Relaxed structures: Bi2Se3

Films of Bi2Se3 with (100) faces were cut to different thicknesses. Each has the bulk's composition, and bare surfaces. The in-plane lattice was held at the bulk's, and all atoms relaxed.

The (100) surface of Bi2Se3 (Pnma), 5.8 Å film, relaxed in PBEsol (VASP):
10
Lattice="4.1082 0 0 0 11.4001 0 0 0 18.1352" pbc="T T F"
Se 1.027 3.516 6.351
Se 3.081 0.409 7.374
Bi 3.081 5.153 7.366
Se 1.027 7.381 8.348
Bi 1.027 1.781 8.657
Bi 3.081 9.619 9.478
Se 3.081 4.019 9.787
Bi 1.027 6.247 10.769
Se 1.027 10.991 10.761
Se 3.081 7.884 11.784

The (100) surface of Bi2Se3 (Pnma), 11.7 Å film, relaxed in PBEsol (VASP):
20
Lattice="4.1082 0 0 0 11.4001 0 0 0 23.9623" pbc="T T F"
Se 1.027 3.534 6.358
Bi 3.081 5.207 7.286
Se 3.081 0.519 7.37
Se 1.027 7.32 8.391
Bi 1.027 1.834 8.692
Bi 3.081 9.444 9.255
Se 3.081 4.144 9.743
Se 1.027 10.869 10.571
Bi 1.027 6.14 10.894
Se 3.081 7.989 11.659
Se 1.027 2.289 12.303
Bi 3.081 0.44 13.068
Se 3.081 5.169 13.392
Se 1.027 9.844 14.219
Bi 1.027 3.744 14.708
Bi 3.081 7.534 15.27
Se 3.081 1.62 15.571
Se 1.027 6.219 16.592
Bi 1.027 10.907 16.676
Se 3.081 9.234 17.604

The (100) surface of Bi2Se3 (Pnma), 17.5 Å film, relaxed in PBEsol (VASP):
30
Lattice="4.1082 0 0 0 11.4001 0 0 0 29.7895" pbc="T T F"
Se 1.027 3.459 6.325
Se 3.081 0.436 7.329
Bi 3.081 5.133 7.26
Se 1.027 7.227 8.378
Bi 1.027 1.754 8.653
Bi 3.081 9.383 9.215
Se 3.081 4.058 9.715
Se 1.027 10.793 10.53
Bi 1.027 6.039 10.877
Se 3.081 7.902 11.62
Se 1.027 2.273 12.303
Bi 3.081 0.442 13.021
Se 3.081 5.094 13.393
Se 1.027 9.868 14.247
Bi 1.027 3.716 14.766
Bi 3.081 7.684 15.024
Se 3.081 1.532 15.543
Se 1.027 6.306 16.397
Bi 1.027 10.958 16.768
Se 3.081 9.127 17.487
Se 1.027 3.498 18.169
Bi 3.081 5.361 18.913
Se 3.081 0.607 19.26
Se 1.027 7.342 20.074
Bi 1.027 2.017 20.575
Bi 3.081 9.646 21.137
Se 3.081 4.173 21.412
Bi 1.027 6.267 22.53
Se 1.027 10.964 22.46
Se 3.081 7.941 23.464
